Relaxed structures: SiI3

In SiI3, every Si atom was replaced by Ge or Sn. Each began in the structure of SiI3, and the atoms and the lattice relaxed within its symmetry.

SiI3 (R-3), relaxed in HSE06+D3 (VASP):
{"group": "R-3", "cell": {"a": 7.398, "c": 23.153}, "sites": [["I", "18f", 0.0076, 0.6912, 0.0836], ["Si", "6c", 0, 0, 0.0507]]}

SiI3 (R-3), relaxed in rev-vdW-DF2 (Quantum ESPRESSO):
{"group": "R-3", "cell": {"a": 7.15, "c": 22.105}, "sites": [["I", "18f", 0.0008, 0.3394, 0.7531], ["Si", "6c", 0, 0, 0.0532]]}

SiI3 (R-3), relaxed in r2SCAN+D3(BJ) (VASP):
{"group": "R-3", "cell": {"a": 7.199, "c": 22.319}, "sites": [["I", "18f", 0.0062, 0.6798, 0.0855], ["Si", "6c", 0, 0, 0.0524]]}

SiI3 (R-3), relaxed in optPBE-vdW (VASP):
{"group": "R-3", "cell": {"a": 7.311, "c": 22.673}, "sites": [["I", "18f", 0.0059, 0.6802, 0.0854], ["Si", "6c", 0, 0, 0.0521]]}

SiI3 (R-3), relaxed in LDA (SIESTA):
{"group": "R-3", "cell": {"a": 6.912, "c": 21.224}, "sites": [["I", "18f", 0.0041, 0.6625, 0.0876], ["Si", "6c", 0, 0, 0.0546]]}

GeI3 (R-3), relaxed in rev-vdW-DF2 (Quantum ESPRESSO):
{"group": "R-3", "cell": {"a": 7.2, "c": 22.35}, "sites": [["Ge", "6c", 0, 0, 0.0553], ["I", "18f", 0.0025, 0.6758, 0.4216]]}

GeI3 (R-3), relaxed in optPBE-vdW (VASP):
{"group": "R-3", "cell": {"a": 7.368, "c": 23.0}, "sites": [["Ge", "6c", 0, 0, 0.0544], ["I", "18f", 0.0026, 0.3402, 0.2459]]}

GeI3 (R-3), relaxed in LDA (SIESTA):
{"group": "R-3", "cell": {"a": 6.96, "c": 21.486}, "sites": [["Ge", "6c", 0, 0, 0.0566], ["I", "18f", 0.0053, 0.353, 0.0898]]}

SnI3 (R-3), relaxed in HSE06+D3 (VASP):
{"group": "R-3", "cell": {"a": 7.625, "c": 25.009}, "sites": [["I", "18f", 0.0027, 0.6634, 0.2425], ["Sn", "6c", 0, 0, 0.0565]]}

SnI3 (R-3), relaxed in rev-vdW-DF2 (Quantum ESPRESSO):
{"group": "R-3", "cell": {"a": 7.397, "c": 23.87}, "sites": [["I", "18f", 0.0032, 0.6496, 0.0935], ["Sn", "6c", 0, 0, 0.0596]]}

SnI3 (R-3), relaxed in r2SCAN+D3(BJ) (VASP):
{"group": "R-3", "cell": {"a": 7.441, "c": 24.12}, "sites": [["I", "18f", 0.0038, 0.6577, 0.0928], ["Sn", "6c", 0, 0, 0.0585]]}

SnI3 (R-3), relaxed in optPBE-vdW (VASP):
{"group": "R-3", "cell": {"a": 7.554, "c": 24.451}, "sites": [["I", "18f", 0.0038, 0.6562, 0.0925], ["Sn", "6c", 0, 0, 0.0587]]}

SnI3 (R-3), relaxed in LDA (SIESTA):
{"group": "R-3", "cell": {"a": 7.12, "c": 23.015}, "sites": [["I", "18f", 0.0018, 0.3635, 0.0958], ["Sn", "6c", 0, 0, 0.0607]]}

GeI3 (R-3), held on the lattice of SiI3, relaxed in HSE06+D3 (VASP):
{"group": "R-3", "cell": {"a": 7.397, "c": 23.121}, "sites": [["Ge", "6c", 0, 0, 0.0532], ["I", "18f", 0.0058, 0.6573, 0.7532]]}

GeI3 (R-3), held on the lattice of SiI3, relaxed in rev-vdW-DF2 (Quantum ESPRESSO):
{"group": "R-3", "cell": {"a": 7.15, "c": 22.104}, "sites": [["Ge", "6c", 0, 0, 0.0557], ["I", "18f", 0.0054, 0.3446, 0.0885]]}

GeI3 (R-3), held on the lattice of SiI3, relaxed in r2SCAN+D3(BJ) (VASP):
{"group": "R-3", "cell": {"a": 7.199, "c": 22.313}, "sites": [["Ge", "6c", 0, 0, 0.0548], ["I", "18f", 0.002, 0.6728, 0.5788]]}

GeI3 (R-3), held on the lattice of SiI3, relaxed in optPBE-vdW (VASP):
{"group": "R-3", "cell": {"a": 7.31, "c": 22.674}, "sites": [["Ge", "6c", 0, 0, 0.055], ["I", "18f", 0.0009, 0.3281, 0.5788]]}

GeI3 (R-3), held on the lattice of SiI3, relaxed in LDA (SIESTA):
{"group": "R-3", "cell": {"a": 6.912, "c": 21.223}, "sites": [["Ge", "6c", 0, 0, 0.0571], ["I", "18f", 0.0035, 0.6484, 0.0897]]}
